Trigonal Cu4SbCo3O8 from first principles

The starting structure is that of Li4BiNi3O8 (R-3m), with Ni replaced by Co, Bi replaced by Sb, and Li replaced by Cu.

VASP relaxed the atoms and the lattice in PBE+U, with PBE PAW potentials (O, Co, Cu, Sb), a 520 eV cutoff, Gaussian smearing of 0.05 eV, U = 3.32 eV on Co d and 5×5×5 k-points along the computed cell's own vectors. r2SCAN was run once at that geometry, with no U, from the same starting spins. The spins are collinear and spin–orbit coupling is left out, so no moment has an orbital part. An atom's moment is the part within a sphere round it, so the atoms' moments needn't add up to the cell's. In a test, such moments on V to Ni lay typically 0.2 to 0.4 μB from measured ordered moments. In a test, a search of spin orders like the one below ended with antiparallel spins for three in four known antiferromagnets, and with parallel ones for seven in eight ferromagnets.

Computing times, on virtual CPUs of a shared server
Method | k-points | Work | Runs | Total CPU time
PBE+U (VASP) | 5×5×5 | 1 cell of 16 atoms, relaxed | 41 | 38 h
r2SCAN (VASP) | 5×5×5 | 1 cell of 16 atoms, fixed geometry | 1 | 7.7 h
A total includes any relaxation, mostly from another method's geometry, and further runs for band edges, spin states, other properties or references, whose cells and meshes can differ.

A machine-learned potential finds that the relaxed structure, once disturbed, distorts and gains about 116 meV per atom or more. In a metal, r2SCAN tends to overstate moments. The PBE+U formation energy is against the pure elements, each relaxed by the same method but with no U on Co. It includes the fitted corrections of Wang et al. (2021) that the Materials Project uses: −0.687 eV for each O and −1.638 eV for each Co. In a test on known compounds, such values lay typically 0.05 eV per atom from measured enthalpies, and over 0.18 in one case of ten. It doesn't show whether the crystal is stable against other compounds.

Net spin moment of the 16-atom cell: PBE+U gives 2.67 μB, r2SCAN gives 2.61 μB
Formation energy: PBE+U gives −1.226 eV/atom
Volume: PBE+U gives 12.17 Å³ per atom

In PBE+U the state given has antiparallel spins that don't cancel, and no gap or one of under 0.1 eV. Its spins started with sizes of 4 μB on Co. The crystal was first relaxed from a start with parallel spins, and one other pattern of signs was then tried at that geometry. That lay 119 meV per atom of Co below the first state, so it was relaxed in its turn and is the one given. The first had parallel spins, with a net moment of 7.58 μB for this cell. An order that wasn't tried may lie lower. The same was done from low starting moments on Co, which ended 282 meV per atom higher, with up to 1.1 μB on Co. The relaxation kept the symmetry of the atoms and their starting spins. Any distortions of under 0.02 Å were then averaged out.

The crystal is trigonal (R-3m). Its 16-atom cell in fractional coordinates:
a, b, c = 6.787, 9.231, 6.787 Å; α, β, γ = 42.67°, 54.89°, 42.67°
O 0.2806 0.6191 0.2806
O 0.2806 0.1002 0.7995
O 0.7995 0.1002 0.2806
O 0.7858 0.6071 0.7858
O 0.2142 0.3929 0.2142
O 0.2005 0.8998 0.7194
O 0.7194 0.8998 0.2005
O 0.7194 0.3809 0.7194
Co 0 0.5 0.5
Co 0.5 0.5 0
Co 0.5 0 0.5
Cu 0 0.5 0
Cu 0 0 0.5
Cu 0.5 0 0
Cu 0.5 0.5 0.5
Sb 0 0 0

Spin moments in μB, in the same order of atoms:
PBE+U: 0.04 0.00 0.00 −0.01 −0.01 0.00 0.00 0.04 2.64 2.64 −2.66 −0.05 0.00 0.00 −0.02 0.00
r2SCAN: 0.07 0.00 0.00 −0.02 −0.02 0.00 0.00 0.07 2.62 2.62 −2.73 −0.06 0.01 0.01 0.02 0.00